Computed properties of InAsO4 (Cmmm)

This crystal was derived from GaVO4 (P2/m; itself made from SnO2 by substitution) by replacing Ga by In, then replacing V by As.

r2SCAN: meta-GGA DFT (our DFT code), gave the structure
PBEsol0: hybrid DFT (our DFT code), at the r2SCAN geometry
PBE: plane-wave DFT (our DFT code), relaxed for itself
MACE-MPA-0: machine-learned potential, relaxed for itself

Computing times, on virtual CPUs of a shared Intel Xeon (Granite Rapids) server
Method | k-points | One run
r2SCAN (our DFT code) | 5×8×5 | 35 s on 1 CPU
r2SCAN (VASP) | 5×8×5 | not given
PBE (our DFT code) | 5×8×5 | 14 s on 1 CPU
mBJ (VASP) | 5×8×5 | not given
PBEsol0 (our DFT code) | 3×5×3 | 32 s on 1 CPU
MACE-MPA-0 | n/a | under 1 s on 1 CPU
One run is the wall time to compute the 6-atom cell from scratch, at fixed geometry with those k-points, plus any analysis of its bands, orbitals and charges, which differs between methods.

{"space_group": "Cmmm (No. 65)", "abc_angstrom": [6.423, 6.814, 3.015], "angles": [90, 90, 90], "sites": [["O", "4i", 0, 0.3243, 0], ["O", "4h", 0.2242, 0, 0.5], ["As", "2c", 0, 0.5, 0.5], ["In", "2a", 0, 0, 0]]}

In has 6 O at 2.08 to 2.21 Å; As has 6 O at 1.77 to 1.93 Å.

Property | Method and value
Band gap (eV) | r2SCAN gives 0.77, PBEsol0 gives 2.59, PBE gives 0.00
Formation energy (eV/atom) | r2SCAN gives −1.443, PBE gives −1.210
Volume per atom (Å³) | r2SCAN gives 11.00, PBE gives 11.50, MACE-MPA-0 gives 11.53
Bulk modulus (GPa) | PBE gives 162, MACE-MPA-0 gives 169
Harmonic-mean electron mass (m_e) | r2SCAN gives 0.199
Harmonic-mean hole mass (m_e) | r2SCAN gives 1.51
Shear modulus (GPa) | PBE gives 72, MACE-MPA-0 gives 83
Debye temperature from elasticity (K) | PBE gives 507, MACE-MPA-0 gives 542
Highest TO phonon at Γ (cm⁻¹) | PBE gives 733, MACE-MPA-0 gives 731

In r2SCAN the gap is direct; the valence edge is mainly O p; the conduction edge is mainly As s, O s and In s.

At 0 K, PBE finds no imaginary vibration at the zone centre.